Relaxed structures: Ba2SrBr6

In Ba2SrBr6, every Ba atom was replaced by Mg, Ca, Cd or Ra. Each began in the structure of Ba2SrBr6, and the atoms and the lattice relaxed within its symmetry.

Ba2SrBr6 (P-62m), relaxed in AM05 (VASP):
{"group": "P-62m", "cell": {"a": 8.421, "c": 4.693}, "sites": [["Ba", "2c", "1/3", "2/3", 0], ["Br", "3f", 0, 0.2496, 0], ["Br", "3g", 0, 0.5932, 0.5], ["Sr", "1b", 0, 0, 0.5]]}

Ba2SrBr6 (P-62m), relaxed in vdW-DF3-opt1 (Quantum ESPRESSO):
{"group": "P-62m", "cell": {"a": 8.388, "c": 4.616}, "sites": [["Ba", "2c", "1/3", "2/3", 0], ["Br", "3f", 0, 0.249, 0], ["Br", "3g", 0, 0.5939, 0.5], ["Sr", "1b", 0, 0, 0.5]]}

Mg2SrBr6 (P-62m), relaxed in PBEsol (our DFT code):
{"group": "P-62m", "cell": {"a": 7.292, "c": 5.063}, "sites": [["Br", "3f", 0, 0.2824, 0], ["Br", "3g", 0, 0.5931, 0.5], ["Mg", "2c", "1/3", "2/3", 0], ["Sr", "1b", 0, 0, 0.5]]}

Mg2SrBr6 (P-62m), relaxed in AM05 (VASP):
{"group": "P-62m", "cell": {"a": 7.332, "c": 5.181}, "sites": [["Br", "3f", 0, 0.2873, 0], ["Br", "3g", 0, 0.5959, 0.5], ["Mg", "2c", "1/3", "2/3", 0], ["Sr", "1b", 0, 0, 0.5]]}

Ca2SrBr6 (P-62m), relaxed in PBEsol (our DFT code):
{"group": "P-62m", "cell": {"a": 7.815, "c": 4.641}, "sites": [["Br", "3f", 0, 0.2649, 0], ["Br", "3g", 0, 0.5931, 0.5], ["Ca", "2c", "1/3", "2/3", 0], ["Sr", "1b", 0, 0, 0.5]]}

Ca2SrBr6 (P-62m), relaxed in AM05 (VASP):
{"group": "P-62m", "cell": {"a": 7.867, "c": 4.715}, "sites": [["Br", "3f", 0, 0.2658, 0], ["Br", "3g", 0, 0.594, 0.5], ["Ca", "2c", "1/3", "2/3", 0], ["Sr", "1b", 0, 0, 0.5]]}

Cd2SrBr6 (P-62m), relaxed in PBEsol (our DFT code):
{"group": "P-62m", "cell": {"a": 7.367, "c": 5.093}, "sites": [["Br", "3f", 0, 0.2784, 0], ["Br", "3g", 0, 0.596, 0.5], ["Cd", "2c", "1/3", "2/3", 0], ["Sr", "1b", 0, 0, 0.5]]}

Cd2SrBr6 (P-62m), relaxed in AM05 (VASP):
{"group": "P-62m", "cell": {"a": 7.427, "c": 5.221}, "sites": [["Br", "3f", 0, 0.2829, 0], ["Br", "3g", 0, 0.5999, 0.5], ["Cd", "2c", "1/3", "2/3", 0], ["Sr", "1b", 0, 0, 0.5]]}

Cd2SrBr6 (P-62m), relaxed in vdW-DF3-opt1 (Quantum ESPRESSO):
{"group": "P-62m", "cell": {"a": 7.401, "c": 5.073}, "sites": [["Br", "3f", 0, 0.2762, 0], ["Br", "3g", 0, 0.5954, 0.5], ["Cd", "2c", "1/3", "2/3", 0], ["Sr", "1b", 0, 0, 0.5]]}

Ra2SrBr6 (P-62m), relaxed in PBEsol (our DFT code):
{"group": "P-62m", "cell": {"a": 8.515, "c": 4.663}, "sites": [["Br", "3f", 0, 0.245, 0], ["Br", "3g", 0, 0.595, 0.5], ["Ra", "2c", "1/3", "2/3", 0], ["Sr", "1b", 0, 0, 0.5]]}

Ra2SrBr6 (P-62m), relaxed in AM05 (VASP):
{"group": "P-62m", "cell": {"a": 8.59, "c": 4.728}, "sites": [["Br", "3f", 0, 0.245, 0], ["Br", "3g", 0, 0.594, 0.5], ["Ra", "2c", "1/3", "2/3", 0], ["Sr", "1b", 0, 0, 0.5]]}

Ra2SrBr6 (P-62m), held on the lattice of Ba2SrBr6, relaxed in r2SCAN (our DFT code):
{"group": "P-62m", "cell": {"a": 8.495, "c": 4.706}, "sites": [["Br", "3f", 0, 0.2445, 0], ["Br", "3g", 0, 0.5956, 0.5], ["Ra", "2c", "1/3", "2/3", 0], ["Sr", "1b", 0, 0, 0.5]]}

Ra2SrBr6 (P-62m), held on the lattice of Ba2SrBr6, relaxed in PBEsol (our DFT code):
{"group": "P-62m", "cell": {"a": 8.353, "c": 4.625}, "sites": [["Br", "3f", 0, 0.2445, 0], ["Br", "3g", 0, 0.5961, 0.5], ["Ra", "2c", "1/3", "2/3", 0], ["Sr", "1b", 0, 0, 0.5]]}

Ra2SrBr6 (P-62m), held on the lattice of Ba2SrBr6, relaxed in AM05 (VASP):
{"group": "P-62m", "cell": {"a": 8.421, "c": 4.694}, "sites": [["Br", "3f", 0, 0.2446, 0], ["Br", "3g", 0, 0.5954, 0.5], ["Ra", "2c", "1/3", "2/3", 0], ["Sr", "1b", 0, 0, 0.5]]}
